Mg3HfTi2Ag6 (Cmmm)

This crystal was derived from MgHfPd2 (P4/mmm) by replacing 66.7% of the Hf by Ti in an ordered pattern, then replacing Pd by Ag.

We optimised the atoms and lattice with plane-wave r2SCAN in our DFT code, keeping the symmetry. We then ran the hybrid HSE06 (our DFT code) on the result. For comparison we relaxed it with PBEsol (our DFT code) and the machine-learned potential MACE-MPA-0.

Computing times, on virtual CPUs of a shared AMD EPYC server
Method | k-points | One run
r2SCAN (our DFT code) | 7×5×7 | 2.2 min on 2 CPUs
r2SCAN (VASP) | 7×5×7 | not given
PBEsol (our DFT code) | 7×5×7 | 2.4 min on 1 CPU
HSE06 (our DFT code) | 7×5×7 | 2.3 min on 16 CPUs
MACE-MPA-0 | n/a | under 1 s on 1 CPU
PBEsol+DMFT (w2dynamics) | 8×8×4 | not given
One run is the wall time to compute the 12-atom cell from scratch, at fixed geometry with those k-points, plus any analysis of its bands, orbitals and charges, which differs between methods. DMFT's k-points and times are for primitive cells, which can have fewer atoms, and one run covers its bands and all the iterations of its loop.

r2SCAN tends to overstate a metal's moments. HSE06 tends to make a metal's bands too wide and its moments too large, so a GGA is often nearer to measurement. The density of states is a broadened average over interpolated bands, and can be 20% or more from the value at the Fermi level itself. Bulk Mg3HfTi2Ag6 was computed with parallel spins. At its relaxed geometry under PBEsol, the lower of two antiparallel starts ends within 15 meV per magnetic atom, so the true order is left open. That test may not hold for r2SCAN, which finds much larger moments.

Orthorhombic, Cmmm (No. 65), with a = 4.372 Å, b = 13.100 Å, c = 7.534 Å
Mg 4i (0, 0.1659, 0), 2b (0, 1/2, 0)
Ag 8n (0, 0.3325, 0.244), 4k (0, 0, 0.245)
Ti 4j (0, 0.1707, 1/2)
Hf 2c (0, 1/2, 1/2)

Property | r2SCAN | HSE06 | PBEsol | MACE-MPA-0
Formation energy (eV/atom) | −0.055 | n/a | −0.082 | −0.077
Spin moment per atom (μB) | 0.29 | 0.31 | 0.14 | n/a
Volume per atom (Å³) | 17.98 | n/a | 17.48 | 18.35
Bulk modulus (GPa) | n/a | n/a | n/a | 81
Density of states within 0.4 eV of E_F (states/eV per atom) | 0.58 | 0.45 | 0.74 | n/a

It has no band gap in r2SCAN. It has none in HSE06 either. Dynamical mean-field theory (PBEsol+DMFT in w2dynamics; U = 3.7 eV and J = 0.57 eV on Ti d) describes the paramagnet at 600 K. Such results depend on U and J. The paramagnet is a metal whose quasiparticles are damped, so its mass enhancement is rough. It has a mass enhancement of 1.5 and unscreened d moments of up to 0.8 μB.

At 0 K, MACE-MPA-0 finds no imaginary vibration in a supercell of 24 atoms.